Tetragonal NaBaV2F11 from first principles

The starting structure is that of LiBaZr2F11 (I4/m), with Zr replaced by V, and Li replaced by Na.

VASP relaxed the atoms and the lattice in PBE+U, with PBE PAW potentials (F, Na_pv, V_pv, Ba_sv_GW), a 520 eV cutoff, Gaussian smearing of 0.05 eV, U = 3.25 eV on V d and 4×4×4 k-points along the computed cell's own vectors. r2SCAN was run once at that geometry, with no U, from the same starting spins. The spins are collinear and spin–orbit coupling is left out, so no moment has an orbital part. An atom's moment is the part within a sphere round it, so the atoms' moments needn't add up to the cell's. In a test, such moments on V to Ni lay typically 0.2 to 0.4 μB from measured ordered moments. In a test, a search of spin orders like the one below ended with antiparallel spins for three in four known antiferromagnets, and with parallel ones for seven in eight ferromagnets.

Computing times, on virtual CPUs of a shared server
Method | k-points | Work | Runs | Total CPU time
PBE+U (VASP) | 4×4×4 | 1 cell of 30 atoms, relaxed | 5 | 7 h
r2SCAN (VASP) | 4×4×4 | 1 cell of 30 atoms, fixed geometry | 1 | 3.7 h
A total includes any relaxation, mostly from another method's geometry, and further runs for band edges, spin states, other properties or references, whose cells and meshes can differ.

The PBE+U formation energy is against the pure elements, each relaxed by the same method but with no U on V. It includes the fitted corrections of Wang et al. (2021) that the Materials Project uses: −0.462 eV for each F and −1.700 eV for each V. In a test on known compounds, such values lay typically 0.05 eV per atom from measured enthalpies, and over 0.18 in one case of ten. It doesn't show whether the crystal is stable against other compounds.

The crystal is tetragonal (I4/m). Its 30-atom cell in POSCAR format:
NaBaV2F11
1.0
-4.0494 4.0494 5.6591
4.0494 -4.0494 5.6591
4.0494 4.0494 -5.6591
F Na V Ba
22 2 4 2
Direct
0.8084 0.5326 0.1398
0.8115 0.8703 0.6817
0.0145 0.8335 0.5424
0.1665 0.7089 0.181
0.5326 0.3928 0.7243
0.6685 0.8084 0.2757
0.4721 0.0145 0.181
0.6072 0.3315 0.1398
0.5279 0.9855 0.819
0.1297 0.8115 0.9412
0.5 0 0.5
0.8703 0.1885 0.0588
0.9855 0.1665 0.4576
0.4674 0.6072 0.2757
0.3928 0.6685 0.8602
0.1916 0.4674 0.8602
0.3315 0.1916 0.7243
0.8335 0.2911 0.819
0 0.5 0.5
0.7089 0.5279 0.5424
0.1885 0.1297 0.3183
0.2911 0.4721 0.4576
0.75 0.25 0.5
0.25 0.75 0.5
0.6354 0.2258 0.8612
0.7742 0.6354 0.4096
0.3646 0.7742 0.1388
0.2258 0.3646 0.5904
0.1859 0.1859 0
0.8141 0.8141 0

Spin moments in μB, in the same order of atoms:
PBE+U: −0.01 0.00 −0.02 0.02 0.00 0.00 0.02 −0.01 −0.02 0.00 0.00 0.00 0.02 0.00 0.01 0.01 0.00 −0.02 0.00 −0.02 0.00 0.02 0.00 0.00 1.03 1.03 −1.03 −1.03 0.00 0.00
r2SCAN: −0.01 0.01 −0.02 0.02 0.00 0.00 0.02 −0.01 −0.02 0.00 0.00 0.00 0.02 0.00 0.01 0.01 0.00 −0.02 0.00 −0.02 −0.01 0.02 0.00 0.00 1.02 1.02 −1.02 −1.02 0.00 0.00

Net spin moment of the 30-atom cell: PBE+U gives 0.00 μB, r2SCAN gives 0.00 μB
Formation energy: PBE+U gives −3.192 eV/atom
Volume: PBE+U gives 12.37 Å³ per atom

In PBE+U the state given has antiparallel spins that cancel, and a gap at the computed k-points. Its spins started with sizes of 3 μB on V. The crystal was first relaxed from a start with parallel spins, and two other patterns of signs were then tried at that geometry. The lower lay 1 meV per atom of V below the first state, so it was relaxed in its turn and is the one given. The first had parallel spins, with a net moment of 4.00 μB for this cell. So small a difference leaves the true order open. The relaxation kept the symmetry of the atoms and their starting spins. Any distortions of under 0.02 Å were then averaged out.